Relaxed structures: CuIn2Al3O8

Biaxial strain was applied to CuIn2Al3O8 in the (001) plane. Positive strain is tensile. Indices refer to the conventional cell of the ordered crystal (Cm). The atoms and the rest of the lattice relaxed, so that the only stress is the imposed one.

CuIn2Al3O8 (Cm), -0.5% biaxial strain in the (001) plane, relaxed in LDA (VASP):
{"group": "Cm", "cell": {"a": 16.675, "b": 3.202, "c": 5.641, "beta": 95.74}, "sites": [["Al", "2a", 0.1784, 0, 0.3895], ["Al", "2a", 0.3177, 0, 0.1056], ["Al", "2a", 0.3193, 0.5, 0.6087], ["Cu", "2a", 0.1678, 0.5, 0.9033], ["In", "2a", 0.4929, 0.5, 0.9947], ["In", "2a", 0.4991, 0, 0.4974], ["O", "2a", 0.0533, 0.5, 0.8491], ["O", "2a", 0.0685, 0, 0.3494], ["O", "2a", 0.2026, 0.5, 0.5355], ["O", "2a", 0.2092, 0, 0.0989], ["O", "2a", 0.3127, 0, 0.448], ["O", "2a", 0.3192, 0.5, 0.9332], ["O", "2a", 0.4293, 0, 0.1558], ["O", "2a", 0.4297, 0.5, 0.6311]]}

CuIn2Al3O8 (Cm), -1% biaxial strain in the (001) plane, relaxed in LDA (VASP):
{"group": "Cm", "cell": {"a": 16.591, "b": 3.186, "c": 5.671, "beta": 95.65}, "sites": [["Al", "2a", 0.1786, 0, 0.3899], ["Al", "2a", 0.3177, 0, 0.1053], ["Al", "2a", 0.3192, 0.5, 0.6089], ["Cu", "2a", 0.1683, 0.5, 0.9023], ["In", "2a", 0.4932, 0.5, 0.9946], ["In", "2a", 0.4992, 0, 0.4974], ["O", "2a", 0.0534, 0.5, 0.8475], ["O", "2a", 0.0684, 0, 0.3483], ["O", "2a", 0.2022, 0.5, 0.5371], ["O", "2a", 0.209, 0, 0.1006], ["O", "2a", 0.3125, 0, 0.4471], ["O", "2a", 0.3192, 0.5, 0.932], ["O", "2a", 0.4294, 0, 0.1568], ["O", "2a", 0.4298, 0.5, 0.6322]]}

CuIn2Al3O8 (Cm), -1.5% biaxial strain in the (001) plane, relaxed in LDA (VASP):
{"group": "Cm", "cell": {"a": 16.507, "b": 3.17, "c": 5.704, "beta": 95.58}, "sites": [["Al", "2a", 0.1789, 0, 0.3903], ["Al", "2a", 0.3176, 0, 0.1049], ["Al", "2a", 0.3191, 0.5, 0.609], ["Cu", "2a", 0.1688, 0.5, 0.9006], ["In", "2a", 0.4934, 0.5, 0.9947], ["In", "2a", 0.4993, 0, 0.4976], ["O", "2a", 0.0535, 0.5, 0.8463], ["O", "2a", 0.0684, 0, 0.3475], ["O", "2a", 0.2018, 0.5, 0.5385], ["O", "2a", 0.2088, 0, 0.1022], ["O", "2a", 0.3123, 0, 0.4464], ["O", "2a", 0.319, 0.5, 0.9308], ["O", "2a", 0.4294, 0, 0.1579], ["O", "2a", 0.4298, 0.5, 0.6333]]}

CuIn2Al3O8 (Cm), -1.5% biaxial strain in the (001) plane, other dimensions held, relaxed in LDA (VASP):
{"group": "Cm", "cell": {"a": 16.508, "b": 3.17, "c": 5.61, "beta": 95.74}, "sites": [["Al", "2a", 0.1786, 0, 0.3891], ["Al", "2a", 0.3173, 0, 0.1059], ["Al", "2a", 0.3193, 0.5, 0.6092], ["Cu", "2a", 0.1691, 0.5, 0.8924], ["In", "2a", 0.4927, 0.5, 0.9965], ["In", "2a", 0.4998, 0, 0.4994], ["O", "2a", 0.0536, 0.5, 0.8516], ["O", "2a", 0.0686, 0, 0.3497], ["O", "2a", 0.2022, 0.5, 0.5369], ["O", "2a", 0.2084, 0, 0.0977], ["O", "2a", 0.3122, 0, 0.4473], ["O", "2a", 0.3195, 0.5, 0.9333], ["O", "2a", 0.429, 0, 0.1588], ["O", "2a", 0.4297, 0.5, 0.6321]]}
